Relaxed structures: Sr2SnO4

In Sr2SnO4, one O atom in 16 (site 1 of 3) was replaced by C, Si or Ge. All runs used one cell of 28 atoms, in which the atoms and the lattice relaxed.

Sr2SnO4 (P42/ncm), relaxed in r2SCANh:
{"group": "P4_2/ncm", "origin": 2, "cell": {"a": 5.751, "c": 12.49}, "sites": [["O", "4a", 0.25, 0.75, 0], ["O", "4e", 0.25, 0.25, 0.0236], ["O", "8i", 0.0351, 0.0351, 0.8374], ["Sn", "4d", 0, 0, 0], ["Sr", "8i", 0.0112, 0.0112, 0.3532]]}

C substituting for O (site 1 of 3) in Sr2SnO4 (P42/ncm), 1 in 16, spin-polarized, relaxed in r2SCAN:
28
Lattice="5.8393 0.004 0 0.004 5.8393 0 0 0 12.4883" pbc="T T T"
Sn 2.952 2.952 -0.001
Sn 5.813 5.813 -0.001
C 1.461 1.461 0.336
Sr 5.707 3.057 1.888
Sr 3.057 5.707 1.888
O 3.213 3.213 2.069
O 5.552 5.552 2.069
O 2.68 0.242 4.225
O 0.242 2.68 4.225
Sr 0.085 0.085 4.432
Sr 2.837 2.837 4.432
O 4.382 4.382 5.904
Sn 2.92 0.002 6.243
O 4.38 1.463 6.239
Sn 0.002 2.92 6.243
O 1.463 4.38 6.239
O 1.461 1.461 6.577
Sr 3.002 3.002 8.057
Sr 5.763 5.763 8.057
O 5.605 3.159 8.261
O 3.159 5.605 8.261
O 0.211 0.211 10.425
O 2.71 2.71 10.425
Sr 2.852 0.07 10.622
Sr 0.07 2.852 10.622
O 4.382 4.382 12.131
O 4.38 1.463 12.483
O 1.463 4.38 12.483

C substituting for O (site 1 of 3) in Sr2SnO4 (P42/ncm), 1 in 16, spin-polarized, relaxed in PBEsol:
28
Lattice="5.8526 -0.0008 0 -0.0008 5.8526 0 0 0 12.335" pbc="T T T"
Sn 2.953 2.953 -0.001
Sn 5.824 5.824 -0.001
C 1.463 1.463 0.382
Sr 5.706 3.072 1.862
Sr 3.072 5.706 1.862
O 3.246 3.246 2.058
O 5.531 5.531 2.058
O 2.649 0.276 4.159
O 0.276 2.649 4.159
Sr 0.101 0.101 4.379
Sr 2.825 2.825 4.379
O 4.389 4.389 5.774
Sn 2.927 -0.001 6.168
O 4.389 1.463 6.163
Sn -0.001 2.927 6.168
O 1.463 4.389 6.163
O 1.463 1.463 6.557
Sr 3.023 3.023 7.956
Sr 5.755 5.755 7.956
O 5.578 3.2 8.175
O 3.2 5.578 8.175
O 0.255 0.255 10.283
O 2.671 2.671 10.283
Sr 2.835 0.091 10.498
Sr 0.091 2.835 10.498
O 4.389 4.389 11.922
O 4.389 1.463 12.328
O 1.463 4.389 12.328

C substituting for O (site 1 of 3) in Sr2SnO4 (P42/ncm), 1 in 16, spin-polarized, relaxed in r2SCANh:
28
Lattice="5.8191 0.0056 0 0.0056 5.8191 0 0 0 12.473" pbc="T T T"
Sn 2.944 2.944 -0.001
Sn 5.793 5.793 -0.001
C 1.456 1.456 0.328
Sr 5.69 3.047 1.886
Sr 3.047 5.69 1.886
O 3.199 3.199 2.063
O 5.538 5.538 2.063
O 2.676 0.236 4.223
O 0.236 2.676 4.223
Sr 0.083 0.083 4.426
Sr 2.83 2.83 4.426
O 4.369 4.369 5.908
Sn 2.91 0.002 6.236
O 4.366 1.459 6.232
Sn 0.002 2.91 6.236
O 1.459 4.366 6.232
O 1.456 1.456 6.558
Sr 2.99 2.99 8.047
Sr 5.747 5.747 8.047
O 5.593 3.144 8.247
O 3.144 5.593 8.247
O 0.204 0.204 10.415
O 2.709 2.709 10.415
Sr 2.845 0.068 10.608
Sr 0.068 2.845 10.608
O 4.369 4.369 12.128
O 4.366 1.459 12.468
O 1.459 4.366 12.468

C substituting for O (site 1 of 3) in Sr2SnO4 (P42/ncm), 1 in 16, spin-polarized, relaxed in HSE06:
28
Lattice="5.8473 0.0049 0 0.0049 5.8473 0 0 0 12.4149" pbc="T T T"
C 1.463 1.463 0.357
Sr 5.704 3.074 1.88
Sr 3.074 5.704 1.88
O 3.233 3.233 2.053
O 5.546 5.546 2.053
O 2.666 0.26 4.203
O 0.26 2.666 4.203
Sr 0.096 0.096 4.405
Sr 2.83 2.83 4.405
O 4.389 4.389 5.846
Sn 2.924 0.002 6.207
O 4.387 1.465 6.203
Sn 0.002 2.924 6.207
O 1.465 4.387 6.203
O 1.463 1.463 6.562
Sr 3.017 3.017 8.011
Sr 5.762 5.762 8.011
O 5.596 3.182 8.21
O 3.182 5.596 8.21
O 0.232 0.232 10.366
O 2.694 2.694 10.366
Sr 2.842 0.084 10.559
Sr 0.084 2.842 10.559
O 4.389 4.389 12.037
O 4.387 1.465 12.409
Sn 2.957 2.957 12.413
O 1.465 4.387 12.409
Sn 5.821 5.821 12.413

Si substituting for O (site 1 of 3) in Sr2SnO4 (P42/ncm), 1 in 16, spin-polarized, relaxed in r2SCAN:
28
Lattice="5.9173 -0.0172 -0.3239 -0.0172 5.9173 -0.3239 -0.6818 -0.6818 13.3004" pbc="T T T"
Si 2.109 2.129 0.792
Sr 5.096 2.46 1.927
Sr 2.44 5.116 1.927
O 4.772 4.792 2.101
O 2.431 2.452 2.388
O 5.568 2.088 4.274
Sr 5.39 5.41 4.303
O 2.068 5.588 4.274
Sr 2.238 2.258 4.79
O 3.896 3.916 5.926
Sn 5.402 2.459 6.276
Sn 2.439 5.422 6.276
O 3.93 0.985 6.445
O 0.965 3.95 6.445
O 1.008 1.028 6.952
Sr 5.399 5.419 7.927
Sr 2.654 2.674 8.216
O 5.242 2.84 8.265
O 2.82 5.262 8.265
O 2.303 2.323 10.557
Sr 2.556 -0.127 10.929
O 0.079 0.1 10.882
Sr -0.147 2.576 10.929
O 4.207 4.227 11.624
Sn 2.889 2.909 12.397
O 4.286 1.34 12.474
O 1.32 4.306 12.474
Sn -0.313 -0.293 12.858

Si substituting for O (site 1 of 3) in Sr2SnO4 (P42/ncm), 1 in 16, spin-polarized, relaxed in PBEsol:
28
Lattice="5.9362 -0.0201 -0.3228 -0.0201 5.9362 -0.3228 -0.6914 -0.6914 13.1141" pbc="T T T"
Si 2.111 2.131 0.784
Sr 5.092 2.486 1.891
Sr 2.466 5.112 1.891
O 4.772 4.792 2.052
O 2.49 2.51 2.362
O 5.617 2.056 4.19
Sr 5.417 5.438 4.226
O 2.036 5.638 4.19
Sr 2.227 2.247 4.729
O 3.901 3.921 5.789
Sn 5.414 2.459 6.183
Sn 2.439 5.435 6.183
O 3.938 0.982 6.349
O 0.962 3.958 6.349
O 1.01 1.03 6.902
Sr 5.388 5.408 7.811
Sr 2.675 2.695 8.094
O 5.223 2.872 8.164
O 2.852 5.243 8.164
O 2.276 2.296 10.39
O 0.088 0.108 10.716
Sr 2.538 -0.121 10.789
Sr -0.141 2.558 10.789
O 4.203 4.224 11.387
Sn 2.893 2.914 12.211
O 4.29 1.329 12.337
O 1.308 4.31 12.337
Sn -0.338 -0.318 12.679

Si substituting for O (site 1 of 3) in Sr2SnO4 (P42/ncm), 1 in 16, spin-polarized, relaxed in r2SCANh:
28
Lattice="5.8956 -0.014 -0.3254 -0.014 5.8956 -0.3254 -0.6835 -0.6835 13.2914" pbc="T T T"
Si 2.107 2.127 0.781
Sr 5.084 2.45 1.925
Sr 2.43 5.104 1.925
O 4.758 4.778 2.1
O 2.405 2.425 2.381
O 5.54 2.083 4.273
Sr 5.367 5.387 4.3
O 2.063 5.56 4.273
Sr 2.229 2.249 4.782
O 3.879 3.899 5.929
Sn 5.38 2.45 6.269
Sn 2.43 5.4 6.269
O 3.913 0.979 6.438
O 0.959 3.933 6.438
O 1.001 1.021 6.938
Sr 5.381 5.401 7.916
Sr 2.641 2.661 8.209
O 5.227 2.826 8.253
O 2.806 5.247 8.253
O 2.299 2.319 10.552
Sr 2.549 -0.129 10.918
O 0.073 0.093 10.873
Sr -0.149 2.569 10.918
O 4.196 4.216 11.63
Sn 2.88 2.9 12.387
O 4.27 1.337 12.461
O 1.317 4.29 12.461
Sn -0.309 -0.289 12.846

Si substituting for O (site 1 of 3) in Sr2SnO4 (P42/ncm), 1 in 16, spin-polarized, relaxed in HSE06:
28
Lattice="5.9276 -0.0117 -0.3267 -0.0117 5.9276 -0.3267 -0.6931 -0.6931 13.2407" pbc="T T T"
Si 2.12 2.14 0.779
Sr 5.102 2.487 1.919
Sr 2.467 5.122 1.919
O 4.773 4.793 2.102
O 2.437 2.457 2.371
O 5.588 2.077 4.254
Sr 5.409 5.429 4.279
O 2.057 5.608 4.254
Sr 2.227 2.247 4.769
O 3.895 3.915 5.879
Sn 5.406 2.462 6.242
Sn 2.442 5.426 6.242
O 3.932 0.983 6.412
O 0.962 3.952 6.412
O 1.006 1.026 6.936
Sr 5.394 5.414 7.879
Sr 2.665 2.685 8.169
O 5.234 2.857 8.218
O 2.837 5.254 8.218
O 2.294 2.314 10.501
O 0.08 0.1 10.825
Sr 2.549 -0.126 10.877
Sr -0.147 2.569 10.877
O 4.212 4.233 11.566
Sn 2.891 2.911 12.322
O 4.288 1.34 12.418
O 1.32 4.308 12.418
Sn -0.32 -0.3 12.786

Ge substituting for O (site 1 of 3) in Sr2SnO4 (P42/ncm), 1 in 16, spin-polarized, relaxed in r2SCAN:
28
Lattice="6.0015 -0.1244 0 -0.1244 6.0015 0 0 0 12.4175" pbc="T T T"
Ge 1.469 1.469 1.398
O 3.233 3.233 2.038
Sr 5.574 3.242 1.955
Sr 3.242 5.574 1.955
O 5.582 5.582 2.038
O 2.77 0.168 4.221
O 0.168 2.77 4.221
Sr 0.185 0.185 4.41
Sr 2.754 2.754 4.41
O 4.408 4.408 5.853
O 4.47 1.407 6.212
Sn 5.914 2.901 6.206
O 1.407 4.47 6.212
Sn 2.901 5.914 6.206
O 1.469 1.469 6.488
Sr 3.041 3.041 7.926
Sr 5.775 5.775 7.926
O 5.648 3.167 8.198
O 3.167 5.648 8.198
O 0.287 0.287 10.251
O 2.651 2.651 10.251
Sr 2.887 0.051 10.524
Sr 0.051 2.887 10.524
O 4.408 4.408 11.965
O 4.47 1.407 12.295
Sn 2.958 2.958 12.253
O 1.407 4.47 12.295
Sn 5.857 5.857 12.253

Ge substituting for O (site 1 of 3) in Sr2SnO4 (P42/ncm), 1 in 16, spin-polarized, relaxed in PBEsol (doubtful):
28
Lattice="5.9889 -0.1452 0 -0.1452 5.9889 0 0 0 12.3205" pbc="T T T"
Ge 1.461 1.461 1.493
Sr 5.538 3.228 1.918
Sr 3.228 5.538 1.918
O 3.207 3.207 2.05
O 5.559 5.559 2.05
O 2.739 0.183 4.162
O 0.183 2.739 4.162
Sr 0.186 0.186 4.388
Sr 2.736 2.736 4.388
O 4.383 4.383 5.758
Sn 5.891 2.875 6.149
Sn 2.875 5.891 6.149
O 4.455 1.388 6.162
O 1.388 4.455 6.162
O 1.461 1.461 6.461
Sr 3.032 3.032 7.862
Sr 5.734 5.734 7.862
O 5.596 3.17 8.141
O 3.17 5.596 8.141
O 0.313 0.313 10.147
O 2.609 2.609 10.147
Sr 2.88 0.042 10.436
Sr 0.042 2.88 10.436
O 4.383 4.383 11.866
Sn 0.001 0.001 12.153
O 4.455 1.388 12.208
Sn 2.921 2.921 12.153
O 1.388 4.455 12.208
